Relaxed structures: MgZnO2

In MgZnO2, a fraction x of the Mg atoms was replaced by Cd. Every composition used one cell of 12 atoms with 3 of these sites, and the atoms and the lattice relaxed.

CdZnO2 (Pmmm), unstable to distortion according to a learned potential, relaxed in PBEsol (VASP):
{"group": "Pmmm", "cell": {"a": 3.127, "b": 4.553, "c": 9.624}, "sites": [["Cd", "1a", 0, 0, 0], ["Cd", "2t", 0.5, 0.5, 0.1803], ["O", "1d", 0.5, 0, 0.5], ["O", "1e", 0, 0.5, 0], ["O", "2r", 0, 0.5, 0.3553], ["O", "2s", 0.5, 0, 0.191], ["Zn", "1h", 0.5, 0.5, 0.5], ["Zn", "2q", 0, 0, 0.3479]]}
